Computed properties of LiAgCdSiSe3Te (P1)

LiAgCdSiSe3Te was derived from Ag2HgSiSe3Te (Cm) by replacing 50% of the Ag by Li in an ordered pattern, then replacing Hg by Cd.

How was it computed?
Our DFT code relaxed the cell in HSE06, with our DFT code's soft PAW datasets, plane waves to 420 eV, Gaussian smearing of 0.02 eV, and energies, forces and stresses corrected to twice the k-points along each axis by r2SCAN's change. That geometry also served for G0W0@HSE06 (VASP).

Computing times, on virtual CPUs of a shared AMD EPYC server
Method | k-points | One run
HSE06 (our DFT code) | 3×3×3 | 1.7 min on 1 CPU
r2SCAN (our DFT code) | 5×5×5 | 2.7 min on 1 CPU
r2SCAN+SOC (our DFT code) | 5×5×5 | 2.7 min on 2 CPUs
HISS+SOC (our DFT code) | 3×3×3 | 3.1 min on 6 CPUs
G0W0@HSE06 (VASP) | 2×2×2 | not given
evGW0@PBEsol (VASP) | 2×2×2 | not given
One run is the wall time to compute the 8-atom cell from scratch, at fixed geometry with those k-points, plus any analysis of its bands, orbitals and charges, which differs between methods. Semilocal runs correct the energies, forces and stresses of HSE06 (our DFT code) and HISS+SOC (our DFT code) for a coarse k-mesh, and a single run's time leaves them out.

The G0W0@HSE06 gap is rough, as its basis and k-mesh aren't fully converged. Spin-orbit coupling is left out of the properties listed below, though the crystal holds Te. The HSE06 k-mesh is coarse, which can put its gap about 0.05 eV off.

What does the calculation predict?
Property | Method and value
Band gap (eV) | HSE06 gives 1.81, G0W0@HSE06 gives 2.23
Formation energy (eV/atom) | HSE06 gives −0.643
Volume per atom (Å³) | HSE06 gives 26.31

In HSE06 the gap is indirect. The self-consistent evGW0@PBEsol in the program VASP gives a band gap of 1.88 eV. Local-orbital optB88-vdW in the program CP2K disagrees on the band gap, giving 0.71 eV. OptB86b-vdW in the program VASP disagrees on the band gap, giving 0.83 eV. MS0 in the program VASP has no result, as its relaxation didn't settle in 14 steps.

What is known of its stability?
At 0 K, HSE06 finds no imaginary vibration at the zone centre.

Where are the atoms?
data_LiAgCdSiSe3Te
_symmetry_space_group_name_H-M 'P1'
_symmetry_Int_Tables_number 1
_cell_length_a 5.9
_cell_length_b 5.907
_cell_length_c 7.295
_cell_angle_alpha 113.76
_cell_angle_beta 112.47
_cell_angle_gamma 91.05
loop_
_atom_site_label
_atom_site_fract_x
_atom_site_fract_y
_atom_site_fract_z
Si1 0.9801 0.5041 0.4797
Se1 0.8858 0.8436 0.7107
Se2 0.6481 0.1681 0.249
Se3 0.1043 0.5929 0.25
Li1 0.2316 0.2268 0.0068
Ag1 0.7639 0.7586 0.9972
Te1 0.327 0.3927 0.7397
Cd1 0.4957 0.9939 0.484